Relaxed structures: La2S2HF

The H and F atoms of La2S2HF were arranged in different patterns on the sites that they share. All patterns used one cell of 24 atoms with 8 of these sites, and the atoms and the lattice relaxed.

La2S2HF (Pmma), relaxed in HSE06:
{"group": "Pmma", "cell": {"a": 7.689, "b": 4.113, "c": 7.13}, "sites": [["F", "2e", 0.25, 0, 0.3323], ["H", "2f", 0.25, 0.5, 0.8342], ["La", "2e", 0.25, 0, 0.669], ["La", "2f", 0.25, 0.5, 0.1643], ["S", "2a", 0, 0, 0], ["S", "2d", 0, 0.5, 0.5]]}

La2S2HF (Pmma), relaxed in PBEsol:
{"group": "Pmma", "cell": {"a": 7.55, "b": 4.085, "c": 7.082}, "sites": [["F", "2f", 0.25, 0.5, 0.3325], ["H", "2e", 0.25, 0, 0.834], ["La", "2e", 0.25, 0, 0.1645], ["La", "2f", 0.25, 0.5, 0.6689], ["S", "2b", 0, 0.5, 0], ["S", "2c", 0, 0, 0.5]]}

La2S2HF (Pmma), relaxed in r2SCAN:
{"group": "Pmma", "cell": {"a": 7.716, "b": 4.125, "c": 7.151}, "sites": [["F", "2f", 0.25, 0.5, 0.3324], ["H", "2e", 0.25, 0, 0.8342], ["La", "2e", 0.25, 0, 0.1643], ["La", "2f", 0.25, 0.5, 0.6691], ["S", "2b", 0, 0.5, 0], ["S", "2c", 0, 0, 0.5]]}

La2S2HF (Ama2), relaxed in PBEsol:
{"group": "Ama2", "cell": {"a": 7.554, "b": 14.124, "c": 8.182}, "sites": [["F", "4b", 0.25, 0.167, 0.6655], ["F", "4b", 0.25, 0.4173, 0.916], ["H", "4b", 0.25, 0.1668, 0.1682], ["H", "4b", 0.25, 0.4164, 0.417], ["La", "4b", 0.25, 0.082, 0.9184], ["La", "4b", 0.25, 0.0851, 0.4149], ["La", "4b", 0.25, 0.3333, 0.1712], ["La", "4b", 0.25, 0.3343, 0.6618], ["S", "4a", 0, 0, 0.1599], ["S", "4a", 0, 0, 0.6747], ["S", "8c", 0.0035, 0.2524, 0.4162]]}

La2S2HF (Ama2), relaxed in r2SCAN:
{"group": "Ama2", "cell": {"a": 7.72, "b": 14.27, "c": 8.261}, "sites": [["F", "4b", 0.25, 0.167, 0.6658], ["F", "4b", 0.25, 0.4172, 0.9159], ["H", "4b", 0.25, 0.1666, 0.1681], ["H", "4b", 0.25, 0.4164, 0.4172], ["La", "4b", 0.25, 0.0819, 0.9184], ["La", "4b", 0.25, 0.0852, 0.4147], ["La", "4b", 0.25, 0.3332, 0.1714], ["La", "4b", 0.25, 0.3343, 0.6616], ["S", "4a", 0, 0, 0.1609], ["S", "4a", 0, 0, 0.6735], ["S", "8c", 0.0032, 0.2521, 0.4163]]}

La2S2HF (Pmmn), relaxed in HSE06:
{"group": "Pmmn", "origin": 2, "cell": {"a": 4.084, "b": 7.697, "c": 7.163}, "sites": [["F", "2a", 0.25, 0.25, 0.4198], ["H", "2b", 0.25, 0.75, 0.083], ["La", "2a", 0.25, 0.25, 0.0796], ["La", "2b", 0.25, 0.75, 0.406], ["S", "4e", 0.25, 0.004, 0.7599]]}

La2S2HF (Pmmn), relaxed in PBEsol:
{"group": "Pmmn", "origin": 2, "cell": {"a": 4.053, "b": 7.56, "c": 7.118}, "sites": [["F", "2a", 0.25, 0.25, 0.4199], ["H", "2b", 0.25, 0.75, 0.0832], ["La", "2a", 0.25, 0.25, 0.0801], ["La", "2b", 0.25, 0.75, 0.4065], ["S", "4e", 0.25, 0.0039, 0.7606]]}

La2S2HF (Pmmn), relaxed in r2SCAN:
{"group": "Pmmn", "origin": 2, "cell": {"a": 4.1, "b": 7.724, "c": 7.18}, "sites": [["F", "2a", 0.25, 0.25, 0.4192], ["H", "2b", 0.25, 0.75, 0.0834], ["La", "2a", 0.25, 0.25, 0.0794], ["La", "2b", 0.25, 0.75, 0.4069], ["S", "4e", 0.25, 0.0036, 0.7589]]}
